Tetragonal Y4O4Br3Cl from first principles

This crystal was built from CeOCl (P4/nmm) by replacing Ce by Y, then replacing 75% of the Cl by Br in an ordered pattern.

Structure relaxed by PBE in the program Quantum ESPRESSO. Relaxed separately: the machine-learned potential SevenNet-0.

Computing times, on virtual CPUs of a shared server
Method | k-points | One run
PBE (Quantum ESPRESSO) | 5×5×5 | 2.8 min on 4 CPUs
SevenNet-0 | n/a | under 1 s on 1 CPU
One run is the wall time to compute the 12-atom cell from scratch, at fixed geometry with those k-points, plus any analysis of its bands, orbitals and charges, which differs between methods.

The cell's proportions changed by 38% as it relaxed. The formation energy's elemental references include the Br2 molecule.

data_Y4O4Br3Cl
_symmetry_space_group_name_H-M 'I4mm'
_symmetry_Int_Tables_number 107
_cell_length_a 5.426
_cell_length_b 5.426
_cell_length_c 18.25
_cell_angle_alpha 90
_cell_angle_beta 90
_cell_angle_gamma 90
loop_
_atom_site_label
_atom_site_fract_x
_atom_site_fract_y
_atom_site_fract_z
O1 0.2495 0.2495 0.2492
Br1 0 0 0.0938
Cl1 0 0 0.6055
Br2 0 0.5 0.4039
Y1 0 0.5 0.1868
Y2 0 0 0.8111
Y3 0 0 0.3117

Band gap (eV): PBE gives 4.70
Formation energy (eV/atom): PBE gives −3.015, SevenNet-0 gives −3.025
Volume per atom (Å³): PBE gives 22.38, SevenNet-0 gives 22.99
Bulk modulus (GPa): SevenNet-0 gives 21

In PBE the gap is direct in this ordered cell; the valence edge is mainly Br p and O p; the conduction edge is mainly Y s and Y d.

At 0 K, SevenNet-0 finds no imaginary vibration in a supercell of 48 atoms.